Relaxed structures from a DFT study of Pt on Y's site in Y2O3 (Ia-3)

They can include metastable forms and reference structures, such as a clean host or a free molecule. Learned potentials proposed many of the starting structures, and made any amorphous part.

A periodic cell (O96PtY63, charge +3, atomic moments summing to 1.8 μB), relaxed in r2SCAN:
160
Lattice="-10.6087 -10.6087 0 -10.6087 0 -10.6087 0 -10.6087 -10.6087" pbc="T T T"
O -12.002 -11.984 -20.161
O -14.86 -14.429 -19.838
O -17.305 -17.031 -19.731
Y -13.601 -15.913 -18.564
Y -12.898 -10.608 -18.565
Y -10.606 -7.919 -18.258
Y -15.912 -13.259 -18.226
O -9.013 -9.646 -17.56
O -16.978 -19.951 -17.432
O -17.288 -14.881 -17.415
O -14.515 -11.658 -17.413
O -14.922 -17.463 -17.281
O -11.636 -12.111 -17.287
O -19.718 -17.336 -16.979
O -14.415 -14.555 -16.956
O -12.001 -9.232 -16.969
Y -13.258 -18.235 -15.91
Y -21.209 -15.914 -15.91
Y -15.915 -15.901 -15.904
Y -18.566 -13.6 -15.92
Y -13.264 -12.931 -15.919
Y -10.599 -10.657 -15.91
Y -7.928 -8.302 -15.909
O -14.436 -19.866 -14.885
O -17.404 -17.309 -14.881
O -12.102 -14.539 -14.863
O -9.084 -11.996 -14.87
O -14.399 -9.229 -14.882
O -9.537 -9.111 -14.606
O -11.667 -17.425 -14.531
O -16.958 -14.423 -14.535
O -14.848 -12.1 -14.531
O -6.667 -9.568 -14.464
O -11.648 -6.8 -14.546
O -14.54 -16.972 -14.419
O -19.836 -14.873 -14.422
O -9.238 -14.883 -14.418
O -11.954 -11.64 -14.44
Y -15.906 -18.559 -13.585
Y -10.617 -13.27 -13.588
Y -18.225 -15.913 -13.261
Y -12.93 -15.913 -13.261
Y -13.587 -10.593 -13.287
Y -12.909 -5.304 -13.261
Y -8.283 -10.608 -13.246
Y -2.978 -10.624 -13.235
Y -10.616 -18.556 -12.934
Y -15.905 -13.266 -12.937
Y -5.3 -13.269 -12.897
Y -10.6 -7.952 -12.934
O -11.954 -20.185 -12.081
O -9.238 -16.943 -12.104
O -14.54 -14.854 -12.105
O -17.276 -11.649 -12.058
O -6.669 -11.644 -12.107
O -11.986 -9.556 -12.114
O -9.227 -6.345 -12.1
O -11.667 -14.402 -11.991
O -9.561 -12.093 -11.999
O -14.878 -9.108 -11.989
O -4.239 -9.117 -11.991
O -6.349 -6.794 -11.987
O -11.648 -3.808 -11.976
O -20.146 -12.106 -11.917
O -12.102 -17.287 -11.66
O -9.112 -9.226 -11.674
O -12.089 -6.681 -11.652
O -17.403 -14.517 -11.641
O -6.793 -14.542 -11.648
O -14.435 -11.959 -11.637
O -3.791 -11.989 -11.64
Y -15.854 -10.609 -10.664
Y -10.599 -21.169 -10.611
Y -8.03 -18.156 -10.64
Y -10.635 -15.878 -10.613
Y -13.258 -13.591 -10.613
Y -18.537 -12.915 -10.613
Y -7.956 -12.909 -10.605
Y -10.609 -10.604 -10.611
Y -5.297 -10.608 -10.594
Y -13.243 -8.287 -10.618
Y -2.655 -8.286 -10.603
Y -7.958 -7.617 -10.603
Y -10.6 -5.303 -10.612
Y -5.306 -5.316 -10.618
Y -13.244 -2.992 -10.599
O -9.12 -14.525 -9.57
O -12.116 -11.973 -9.569
O -6.79 -9.228 -9.566
O -3.807 -6.662 -9.567
O -14.432 -6.695 -9.548
O -9.108 -3.882 -9.543
O -17.799 -9.347 -9.37
O -9.593 -17.363 -9.249
O -14.922 -14.363 -9.242
O -6.345 -12.102 -9.232
O -11.679 -9.119 -9.227
O -1.027 -9.106 -9.234
O -9.565 -6.789 -9.225
O -12.011 -14.846 -9.124
O -16.977 -11.874 -9.09
O -9.235 -11.646 -9.122
O -14.594 -9.553 -9.13
O -3.906 -9.56 -9.109
O -6.678 -6.337 -9.107
O -11.975 -4.257 -9.086
O -9.014 -0.963 -8.963
Y -10.612 -13.247 -8.301
Y -5.303 -7.958 -8.296
Y -15.889 -7.934 -8.285
Y -10.606 -2.689 -8.264
Y -8.303 -15.895 -7.962
Pt -18.194 -10.609 -7.957
Y -12.936 -10.608 -7.957
Y -7.613 -10.608 -7.957
Y -8.303 -5.323 -7.952
Y -2.993 -5.304 -7.959
Y -10.612 -7.97 -7.613
Y -5.28 -2.675 -7.629
O -14.594 -11.665 -6.783
O -9.235 -9.572 -6.792
O -12.011 -6.371 -6.79
O -1.367 -6.35 -6.828
O -6.695 -4.186 -6.791
O -9.565 -14.428 -6.688
O -11.679 -12.098 -6.687
O -6.345 -9.115 -6.682
O -4.251 -6.788 -6.685
O -9.592 -3.854 -6.665
O -7.19 -1.262 -6.544
O -3.823 -3.914 -6.366
O -6.79 -11.989 -6.347
O -12.116 -9.245 -6.345
O -9.12 -6.692 -6.344
Y -13.243 -12.93 -5.295
Y -10.609 -10.613 -5.303
Y -5.297 -10.609 -5.319
Y -7.955 -8.308 -5.308
Y -2.636 -7.616 -5.313
Y -10.635 -5.339 -5.301
Y -5.297 -5.308 -5.302
Y -8.03 -3.061 -5.274
Y -15.854 -10.609 -5.25
O -6.793 -6.675 -4.265
O -1.48 -3.927 -4.262
O -9.112 -11.991 -4.239
O -9.561 -9.124 -3.915
O -6.359 -3.791 -3.934
O -4.269 -1.5 -3.924
O -11.985 -11.66 -3.8
O -6.669 -9.573 -3.807
O -3.917 -6.338 -3.826
Y -10.6 -13.265 -2.98
Y -5.299 -7.948 -3.017
Y -8.283 -10.61 -2.667
Y -7.599 -5.304 -2.652
O -3.917 -4.271 -1.479
O -6.359 -6.817 -1.371
O -9.084 -9.221 -1.044
Y -5.297 -5.301 -0.002

A periodic cell (O96PtY63, charge -1), relaxed in r2SCAN:
160
Lattice="-10.6087 -10.6087 0 -10.6087 0 -10.6087 0 -10.6087 -10.6087" pbc="T T T"
O -12.101 -11.972 -20.181
O -14.856 -14.404 -19.844
O -17.289 -16.902 -19.733
Y -13.591 -15.902 -18.57
Y -12.914 -10.615 -18.565
Y -15.909 -13.267 -18.214
Y -10.542 -8.048 -18.239
O -17.3 -14.872 -17.407
O -14.539 -11.644 -17.401
O -9.134 -9.852 -17.406
O -14.807 -17.343 -17.315
O -11.684 -12.13 -17.288
O -16.726 -19.478 -17.116
O -19.705 -17.388 -16.977
O -14.431 -14.523 -16.952
O -12.042 -9.259 -16.958
Y -7.88 -8.383 -15.952
Y -13.262 -18.2 -15.928
Y -15.922 -15.943 -15.935
Y -18.556 -13.62 -15.913
Y -13.271 -12.927 -15.9
Y -10.574 -10.682 -15.906
Y -15.907 -10.615 -15.904
Y -10.585 -5.359 -15.925
O -17.425 -17.303 -14.854
O -12.106 -14.542 -14.859
O -14.403 -9.246 -14.868
O -14.361 -19.804 -14.824
O -9.116 -12.018 -14.816
O -11.661 -17.395 -14.539
O -16.952 -14.425 -14.53
O -14.882 -12.106 -14.519
O -9.56 -9.148 -14.546
O -11.643 -6.819 -14.542
O -14.544 -16.94 -14.423
O -19.832 -14.891 -14.433
O -9.226 -14.868 -14.432
O -11.993 -11.684 -14.396
O -6.651 -9.581 -14.382
Y -15.91 -18.56 -13.6
Y -10.606 -13.279 -13.584
Y -18.215 -15.922 -13.264
Y -12.929 -15.91 -13.257
Y -8.281 -10.618 -13.261
Y -2.992 -10.602 -13.261
Y -12.906 -5.315 -13.266
Y -13.61 -10.628 -13.234
Y -10.605 -18.536 -12.932
Y -15.922 -13.259 -12.897
Y -5.293 -13.246 -12.935
Y -10.595 -7.977 -12.926
O -12.008 -20.122 -12.129
O -9.238 -16.921 -12.122
O -14.545 -14.872 -12.083
O -17.301 -11.659 -12.052
O -6.673 -11.654 -12.085
O -11.974 -9.58 -12.097
O -9.227 -6.353 -12.099
O -11.66 -14.425 -11.971
O -20.204 -12.089 -12.018
O -9.555 -12.115 -11.966
O -14.862 -9.148 -11.974
O -4.272 -9.11 -11.969
O -6.337 -6.785 -11.969
O -11.639 -3.819 -11.999
O -6.785 -14.521 -11.659
O -9.101 -9.234 -11.651
O -12.092 -6.693 -11.66
O -12.108 -17.279 -11.649
O -17.423 -14.525 -11.642
O -14.429 -12.005 -11.628
O -3.804 -11.979 -11.644
Y -10.646 -21.171 -10.665
Y -7.928 -18.215 -10.626
Y -10.607 -15.923 -10.6
Y -13.261 -13.605 -10.594
Y -18.62 -12.904 -10.627
Y -7.942 -12.924 -10.601
Y -10.591 -10.615 -10.605
Y -5.3 -10.609 -10.603
Y -13.26 -8.313 -10.602
Y -2.667 -8.279 -10.609
Y -7.953 -7.608 -10.605
Y -15.899 -5.302 -10.614
Y -10.614 -5.304 -10.603
Y -5.318 -5.279 -10.584
Y -13.245 -2.99 -10.611
Y -15.95 -10.59 -10.529
O -17.214 -9.059 -9.792
O -9.11 -14.544 -9.56
O -12.078 -11.996 -9.562
O -6.797 -9.225 -9.557
O -14.393 -6.672 -9.585
O -3.819 -6.662 -9.558
O -9.131 -3.903 -9.567
O -9.57 -17.426 -9.232
O -14.879 -14.385 -9.202
O -6.34 -12.1 -9.22
O -11.623 -9.115 -9.232
O -1.066 -9.102 -9.241
O -9.558 -6.786 -9.228
O -9.288 -0.881 -9.24
O -11.985 -14.871 -9.099
O -17.173 -12.208 -9.061
O -9.217 -11.658 -9.101
O -14.493 -9.592 -9.096
O -3.928 -9.556 -9.103
O -6.686 -6.342 -9.102
O -11.963 -4.229 -9.114
Y -10.593 -13.273 -8.294
Y -15.933 -7.98 -8.318
Y -5.305 -7.952 -8.293
Y -10.568 -2.599 -8.286
Y -8.299 -15.943 -7.963
Y -12.882 -10.612 -7.955
Y -7.601 -10.611 -7.95
Y -8.307 -5.287 -7.951
Y -2.98 -5.314 -7.943
Pt -7.959 -0.738 -7.734
Y -10.595 -7.953 -7.609
Y -5.3 -2.644 -7.545
O -14.482 -11.665 -6.803
O -9.218 -9.568 -6.794
O -1.344 -6.404 -6.829
O -11.958 -6.343 -6.812
O -6.683 -4.258 -6.781
O -9.563 -14.46 -6.679
O -11.616 -12.109 -6.671
O -6.336 -9.117 -6.675
O -4.243 -6.808 -6.676
O -9.593 -3.843 -6.686
O -6.795 -11.991 -6.341
O -12.088 -9.226 -6.343
O -9.098 -6.686 -6.345
O -3.796 -3.941 -6.327
O -6.685 -1.33 -6.172
Y -13.243 -12.918 -5.295
Y -10.597 -10.604 -5.297
Y -15.845 -10.518 -5.349
Y -7.944 -8.299 -5.301
Y -2.627 -7.643 -5.312
Y -10.606 -5.303 -5.304
Y -5.3 -5.312 -5.29
Y -7.979 -2.967 -5.332
O -9.099 -11.99 -4.263
O -6.783 -6.69 -4.263
O -1.47 -3.953 -4.282
O -9.557 -9.109 -3.933
O -6.342 -3.803 -3.937
O -4.225 -1.48 -3.927
O -11.969 -11.658 -3.804
O -6.673 -9.57 -3.801
O -3.908 -6.367 -3.813
Y -10.599 -13.277 -3.016
Y -5.29 -7.965 -2.977
Y -7.599 -5.287 -2.662
Y -8.295 -10.598 -2.643
O -3.91 -4.248 -1.511
O -6.329 -6.756 -1.41
O -9.133 -9.203 -1.081

A periodic cell (O96PtY63, charge -3), relaxed in r2SCAN:
160
Lattice="-10.6087 -10.6087 0 -10.6087 0 -10.6087 0 -10.6087 -10.6087" pbc="T T T"
Y -21.086 -21.16 -21.098
O -12.125 -11.967 -20.166
O -14.865 -14.404 -19.845
O -17.299 -16.871 -19.737
Pt -18.652 -20.035 -18.944
Y -13.609 -15.914 -18.585
Y -12.916 -10.604 -18.565
Y -10.546 -7.967 -18.258
Y -15.914 -13.262 -18.223
O -17.299 -14.854 -17.409
O -14.548 -11.643 -17.41
O -9.287 -9.612 -17.357
O -14.821 -17.329 -17.331
O -11.674 -12.113 -17.286
O -16.56 -19.476 -16.985
O -14.429 -14.517 -16.965
O -19.71 -17.274 -16.927
O -12.106 -9.232 -16.947
Y -7.873 -8.352 -16.019
Y -13.288 -18.224 -15.935
Y -15.926 -15.936 -15.941
Y -18.561 -13.605 -15.912
Y -13.272 -12.913 -15.919
Y -10.597 -10.618 -15.923
Y -10.595 -5.317 -15.91
O -17.412 -17.295 -14.868
O -12.114 -14.538 -14.885
O -9.135 -12.01 -14.857
O -14.424 -9.231 -14.882
O -14.331 -19.838 -14.791
O -11.677 -17.405 -14.549
O -16.948 -14.422 -14.549
O -14.888 -12.1 -14.546
O -9.552 -9.13 -14.537
O -11.647 -6.801 -14.53
O -14.549 -16.95 -14.442
O -19.825 -14.86 -14.414
O -9.247 -14.888 -14.402
O -11.999 -11.662 -14.422
O -6.674 -9.594 -14.378
Y -15.914 -18.592 -13.628
Y -10.618 -13.263 -13.616
Y -18.21 -15.929 -13.271
Y -12.941 -15.91 -13.275
Y -13.61 -10.611 -13.266
Y -8.3 -10.614 -13.285
Y -12.906 -5.303 -13.259
Y -2.952 -10.614 -13.229
Y -10.625 -18.561 -12.921
Y -15.934 -13.262 -12.911
Y -5.29 -13.262 -12.923
Y -10.596 -7.973 -12.933
O -11.968 -20.158 -12.071
O -9.263 -16.925 -12.109
O -14.553 -14.881 -12.099
O -6.681 -11.658 -12.103
O -17.285 -11.647 -12.133
O -11.978 -9.575 -12.113
O -9.224 -6.366 -12.114
O -11.699 -14.39 -12.006
O -20.162 -12.055 -12.007
O -9.574 -12.115 -11.986
O -14.841 -9.125 -12.001
O -4.266 -9.121 -11.972
O -6.334 -6.816 -11.988
O -11.633 -3.814 -11.988
O -12.128 -17.271 -11.664
O -17.414 -14.56 -11.678
O -14.387 -12.005 -11.693
O -9.109 -9.242 -11.652
O -12.097 -6.693 -11.66
O -6.799 -14.525 -11.65
O -3.82 -11.989 -11.627
Y -8.026 -18.19 -10.557
Y -10.63 -15.862 -10.633
Y -13.29 -13.606 -10.596
Y -7.952 -12.908 -10.616
Y -15.905 -10.677 -10.562
Y -10.613 -10.609 -10.619
Y -5.302 -10.61 -10.616
Y -13.28 -8.305 -10.606
Y -2.649 -8.304 -10.608
Y -7.948 -7.62 -10.62
Y -15.916 -5.316 -10.613
Y -10.596 -5.316 -10.611
Y -5.316 -5.288 -10.592
Y -13.242 -2.984 -10.604
Y -18.545 -12.9 -10.54
O -17.267 -9.141 -9.827
O -9.121 -14.491 -9.574
O -12.104 -11.982 -9.569
O -6.801 -9.235 -9.569
O -14.424 -6.683 -9.585
O -3.817 -6.695 -9.561
O -9.09 -4 -9.575
O -16.752 -12.332 -9.403
O -9.671 -17.252 -9.232
O -14.828 -14.479 -9.209
O -6.351 -12.099 -9.229
O -11.642 -9.113 -9.24
O -1.087 -9.089 -9.21
O -9.562 -6.831 -9.238
O -9.306 -1.224 -9.188
O -11.986 -14.844 -9.109
O -9.229 -11.631 -9.12
O -14.515 -9.571 -9.1
O -3.941 -9.574 -9.11
O -6.685 -6.368 -9.12
O -11.983 -4.278 -9.148
Y -10.605 -13.25 -8.304
Y -15.984 -7.997 -8.278
Y -5.298 -7.957 -8.307
Y -10.597 -2.66 -8.3
Y -8.319 -15.911 -7.961
Y -12.91 -10.604 -7.954
Y -7.608 -10.606 -7.96
Y -8.299 -5.318 -7.953
Y -2.99 -5.304 -7.949
Y -10.608 -7.96 -7.614
Y -5.341 -2.6 -7.589
O -14.47 -11.663 -6.795
O -9.224 -9.57 -6.805
O -11.972 -6.344 -6.817
O -1.367 -6.338 -6.782
O -6.682 -4.315 -6.801
O -9.57 -14.407 -6.679
O -11.622 -12.095 -6.679
O -6.349 -9.114 -6.69
O -4.258 -6.811 -6.682
O -9.564 -3.839 -6.679
O -6.801 -11.982 -6.352
O -12.094 -9.225 -6.352
O -9.121 -6.699 -6.343
O -3.792 -3.941 -6.324
O -6.585 -1.542 -6.084
Y -13.243 -12.926 -5.298
Y -15.882 -10.629 -5.31
Y -10.601 -10.605 -5.3
Y -5.306 -10.603 -5.303
Y -7.953 -8.302 -5.302
Y -2.637 -7.614 -5.313
Y -10.61 -5.309 -5.306
Y -5.297 -5.302 -5.303
Y -7.932 -2.998 -5.307
O -9.096 -11.976 -4.274
O -6.798 -6.692 -4.265
O -1.474 -3.928 -4.247
O -9.573 -9.096 -3.946
O -6.337 -3.851 -3.898
O -4.178 -1.518 -3.881
O -11.949 -11.647 -3.806
O -6.679 -9.558 -3.822
O -3.918 -6.356 -3.8
Y -10.581 -13.242 -2.977
Y -5.307 -7.96 -2.975
Y -8.298 -10.595 -2.634
Y -7.611 -5.311 -2.645
O -3.911 -4.254 -1.5
O -6.352 -6.777 -1.39
O -9.12 -9.179 -1.106

A periodic cell (O96PtY63, charge -2, atomic moments summing to 0.9 μB), relaxed in r2SCAN:
160
Lattice="-10.6087 -10.6087 0 -10.6087 0 -10.6087 0 -10.6087 -10.6087" pbc="T T T"
O -12.111 -11.98 -20.182
O -14.863 -14.407 -19.846
O -17.294 -16.902 -19.728
Y -13.597 -15.905 -18.571
Y -12.917 -10.615 -18.567
Y -15.908 -13.266 -18.219
Y -10.567 -8.006 -18.227
O -17.299 -14.861 -17.405
O -14.547 -11.645 -17.406
O -9.243 -9.579 -17.378
O -14.819 -17.351 -17.317
O -11.688 -12.126 -17.298
O -16.743 -19.496 -17.124
O -19.708 -17.305 -16.962
O -14.431 -14.523 -16.955
O -12.096 -9.252 -16.959
Y -10.545 -10.663 -15.962
Y -7.914 -8.356 -15.977
Y -13.276 -18.213 -15.93
Y -15.926 -15.943 -15.937
Y -18.56 -13.61 -15.906
Y -13.265 -12.919 -15.909
Y -15.912 -10.613 -15.905
Y -10.594 -5.326 -15.919
O -17.421 -17.289 -14.855
O -12.118 -14.548 -14.861
O -14.42 -9.236 -14.881
O -14.373 -19.814 -14.828
O -9.123 -12.021 -14.82
O -11.68 -17.416 -14.533
O -16.949 -14.422 -14.535
O -14.879 -12.103 -14.533
O -9.557 -9.151 -14.532
O -11.641 -6.806 -14.537
O -14.547 -16.945 -14.427
O -19.834 -14.874 -14.421
O -9.245 -14.881 -14.425
O -11.987 -11.672 -14.419
O -6.669 -9.577 -14.391
Y -15.923 -18.564 -13.611
Y -10.617 -13.27 -13.596
Y -18.218 -15.917 -13.261
Y -12.931 -15.916 -13.255
Y -13.597 -10.613 -13.258
Y -8.295 -10.62 -13.271
Y -2.997 -10.606 -13.258
Y -12.91 -5.312 -13.263
Y -10.618 -18.552 -12.922
Y -15.919 -13.254 -12.902
Y -5.306 -13.25 -12.939
Y -10.589 -7.974 -12.931
O -12.005 -20.147 -12.114
O -9.242 -16.936 -12.124
O -14.545 -14.879 -12.085
O -6.679 -11.654 -12.089
O -17.295 -11.649 -12.109
O -11.965 -9.575 -12.103
O -9.227 -6.353 -12.101
O -11.667 -14.423 -11.977
O -20.184 -12.086 -12.004
O -9.565 -12.117 -11.969
O -14.833 -9.122 -11.999
O -4.276 -9.113 -11.977
O -6.338 -6.792 -11.977
O -11.644 -3.814 -11.997
O -17.418 -14.531 -11.654
O -6.792 -14.524 -11.656
O -14.395 -12.001 -11.667
O -12.088 -6.689 -11.66
O -12.111 -17.285 -11.644
O -3.813 -11.986 -11.645
O -9.102 -9.238 -11.646
Y -10.624 -21.19 -10.63
Y -7.933 -18.22 -10.613
Y -10.606 -15.917 -10.61
Y -13.268 -13.608 -10.594
Y -18.558 -12.886 -10.583
Y -7.949 -12.923 -10.608
Y -15.932 -10.611 -10.552
Y -10.597 -10.614 -10.611
Y -5.302 -10.611 -10.609
Y -13.258 -8.307 -10.61
Y -2.665 -8.293 -10.609
Y -7.952 -7.611 -10.614
Y -15.904 -5.306 -10.615
Y -10.608 -5.297 -10.605
Y -5.321 -5.282 -10.585
Y -13.247 -2.994 -10.607
O -17.206 -9.063 -9.813
O -9.116 -14.534 -9.565
O -12.085 -11.996 -9.564
O -6.8 -9.231 -9.561
O -14.4 -6.671 -9.585
O -3.821 -6.682 -9.562
O -9.113 -3.919 -9.578
O -16.869 -12.257 -9.299
O -9.572 -17.402 -9.234
O -14.845 -14.442 -9.201
O -6.346 -12.101 -9.225
O -11.625 -9.12 -9.234
O -1.067 -9.104 -9.238
O -9.563 -6.8 -9.234
O -9.3 -0.96 -9.205
O -11.976 -14.877 -9.103
O -9.222 -11.656 -9.108
O -14.487 -9.579 -9.106
O -3.934 -9.565 -9.109
O -6.69 -6.355 -9.109
O -11.971 -4.249 -9.121
Y -10.601 -13.268 -8.297
Y -15.948 -7.997 -8.325
Y -5.305 -7.955 -8.298
Y -10.561 -2.619 -8.277
Y -8.303 -15.924 -7.959
Y -12.893 -10.613 -7.958
Y -7.608 -10.612 -7.954
Y -8.316 -5.299 -7.956
Y -2.988 -5.313 -7.945
Y -10.602 -7.96 -7.613
Y -5.317 -2.633 -7.588
Pt -8.035 -0.95 -7.611
O -14.495 -11.656 -6.805
O -9.226 -9.576 -6.796
O -11.974 -6.357 -6.809
O -1.361 -6.368 -6.798
O -6.69 -4.287 -6.796
O -9.563 -14.424 -6.678
O -11.626 -12.107 -6.674
O -6.344 -9.119 -6.681
O -4.254 -6.809 -6.678
O -9.632 -3.905 -6.687
O -6.799 -11.989 -6.346
O -12.095 -9.231 -6.346
O -9.111 -6.705 -6.346
O -3.802 -3.936 -6.332
O -6.658 -1.415 -6.118
Y -13.255 -12.916 -5.302
Y -10.605 -10.607 -5.297
Y -15.873 -10.529 -5.348
Y -7.951 -8.305 -5.301
Y -2.634 -7.629 -5.309
Y -10.619 -5.327 -5.293
Y -5.307 -5.302 -5.3
Y -8.009 -2.993 -5.35
O -9.106 -11.983 -4.264
O -6.794 -6.689 -4.266
O -1.481 -3.935 -4.265
O -9.567 -9.105 -3.932
O -6.353 -3.816 -3.934
O -4.228 -1.483 -3.923
O -11.974 -11.651 -3.803
O -6.68 -9.563 -3.808
O -3.918 -6.357 -3.812
Y -10.598 -13.262 -3.001
Y -5.292 -7.962 -2.981
Y -7.608 -5.29 -2.662
Y -8.3 -10.601 -2.641
O -3.919 -4.249 -1.51
O -6.338 -6.758 -1.408
O -9.136 -9.207 -1.07

A periodic cell (O96PtY63, atomic moments summing to 0.9 μB), relaxed in r2SCAN:
160
Lattice="-10.6087 -10.6087 0 -10.6087 0 -10.6087 0 -10.6087 -10.6087" pbc="T T T"
O -12.057 -11.979 -20.168
O -14.862 -14.416 -19.839
O -17.3 -16.917 -19.728
Y -13.623 -15.932 -18.571
Y -12.91 -10.608 -18.564
Y -15.914 -13.262 -18.222
Y -10.594 -7.951 -18.246
O -9.177 -9.624 -17.475
O -17.055 -19.916 -17.44
O -17.299 -14.861 -17.402
O -14.533 -11.652 -17.409
O -14.923 -17.453 -17.295
O -11.665 -12.117 -17.29
O -19.717 -17.32 -16.967
O -14.431 -14.552 -16.958
O -12.058 -9.235 -16.962
Y -7.944 -8.343 -15.955
Y -13.277 -18.228 -15.919
Y -21.207 -15.92 -15.914
Y -15.928 -15.924 -15.921
Y -10.629 -15.925 -15.908
Y -18.565 -13.602 -15.906
Y -13.274 -12.927 -15.912
Y -10.593 -10.652 -15.932
O -14.421 -19.839 -14.868
O -17.423 -17.313 -14.892
O -12.118 -14.54 -14.868
O -9.131 -12.002 -14.862
O -14.412 -9.23 -14.883
O -9.557 -9.12 -14.586
O -11.674 -17.414 -14.538
O -16.956 -14.428 -14.529
O -14.876 -12.102 -14.534
O -6.678 -9.561 -14.462
O -11.645 -6.798 -14.543
O -14.55 -16.957 -14.424
O -19.836 -14.87 -14.417
O -9.254 -14.882 -14.412
O -11.985 -11.653 -14.437
Y -15.92 -18.568 -13.613
Y -10.621 -13.266 -13.602
Y -18.219 -15.911 -13.26
Y -12.934 -15.913 -13.261
Y -13.6 -10.606 -13.266
Y -8.294 -10.614 -13.281
Y -2.991 -10.608 -13.256
Y -12.908 -5.302 -13.261
Y -10.62 -18.557 -12.92
Y -15.918 -13.255 -12.909
Y -5.297 -13.26 -12.921
Y -10.595 -7.957 -12.935
O -11.984 -20.175 -12.082
O -9.254 -16.932 -12.124
O -14.549 -14.87 -12.098
O -17.289 -11.662 -12.06
O -6.677 -11.641 -12.112
O -11.97 -9.563 -12.115
O -9.226 -6.344 -12.103
O -11.672 -14.412 -11.988
O -9.56 -12.101 -11.995
O -14.838 -9.109 -11.999
O -4.264 -9.11 -11.99
O -6.346 -6.789 -11.992
O -11.644 -3.807 -11.978
O -20.166 -12.093 -11.929
O -12.117 -17.286 -11.654
O -6.794 -14.521 -11.653
O -14.417 -11.986 -11.66
O -9.103 -9.229 -11.676
O -12.085 -6.681 -11.657
O -17.42 -14.514 -11.627
O -3.803 -11.982 -11.643
Y -10.59 -21.171 -10.584
Y -7.963 -18.182 -10.629
Y -10.625 -15.901 -10.615
Y -13.272 -13.593 -10.61
Y -18.551 -12.876 -10.565
Y -7.954 -12.911 -10.614
Y -15.91 -10.57 -10.589
Y -10.599 -10.607 -10.618
Y -5.304 -10.607 -10.609
Y -13.245 -8.299 -10.613
Y -2.662 -8.291 -10.609
Y -7.956 -7.612 -10.614
Y -10.6 -5.297 -10.606
Y -5.317 -5.295 -10.603
Y -13.248 -2.989 -10.6
O -17.284 -9.082 -9.811
O -9.124 -14.525 -9.572
O -12.094 -11.983 -9.572
O -6.796 -9.227 -9.567
O -14.431 -6.691 -9.578
O -3.818 -6.665 -9.565
O -9.11 -3.898 -9.553
O -9.589 -17.381 -9.235
O -14.917 -14.373 -9.231
O -6.345 -12.1 -9.231
O -11.632 -9.115 -9.234
O -1.053 -9.099 -9.229
O -9.564 -6.795 -9.231
O -12.006 -14.856 -9.115
O -17.054 -11.924 -9.077
O -9.225 -11.646 -9.118
O -14.503 -9.564 -9.117
O -3.923 -9.563 -9.112
O -6.687 -6.351 -9.116
O -11.985 -4.263 -9.102
O -9.176 -0.995 -9.028
Y -15.956 -7.999 -8.362
Y -10.607 -13.255 -8.305
Y -5.304 -7.953 -8.299
Y -10.6 -2.658 -8.275
Y -8.305 -15.904 -7.963
Y -12.903 -10.606 -7.956
Y -7.609 -10.607 -7.956
Y -8.305 -5.31 -7.951
Y -3.009 -5.287 -7.953
Pt -18.337 -10.67 -7.898
Y -10.607 -7.96 -7.608
Y -5.331 -2.618 -7.573
O -14.512 -11.656 -6.795
O -9.225 -9.568 -6.793
O -12.007 -6.36 -6.802
O -1.373 -6.345 -6.812
O -6.689 -4.276 -6.799
O -9.566 -14.42 -6.68
O -11.635 -12.1 -6.678
O -6.345 -9.113 -6.681
O -4.254 -6.795 -6.685
O -9.589 -3.836 -6.679
O -6.798 -11.985 -6.345
O -12.094 -9.232 -6.339
O -9.123 -6.689 -6.341
O -3.819 -3.914 -6.341
O -6.74 -1.46 -6.19
Y -13.243 -12.917 -5.301
Y -15.902 -10.63 -5.324
Y -10.599 -10.607 -5.294
Y -5.305 -10.605 -5.302
Y -7.953 -8.302 -5.298
Y -2.64 -7.616 -5.313
Y -5.303 -5.306 -5.302
Y -7.979 -3.023 -5.296
O -6.793 -6.685 -4.267
O -1.475 -3.925 -4.256
O -9.103 -11.983 -4.232
O -9.559 -9.113 -3.918
O -6.348 -3.822 -3.919
O -4.243 -1.494 -3.925
O -11.973 -11.652 -3.797
O -6.677 -9.567 -3.797
O -3.912 -6.348 -3.815
Y -10.595 -13.257 -2.975
Y -5.294 -7.949 -2.99
Y -7.611 -5.297 -2.657
Y -8.291 -10.597 -2.625
O -3.912 -4.252 -1.494
O -6.343 -6.759 -1.404
O -9.136 -9.209 -1.05
Y -5.302 -5.296 -0.008
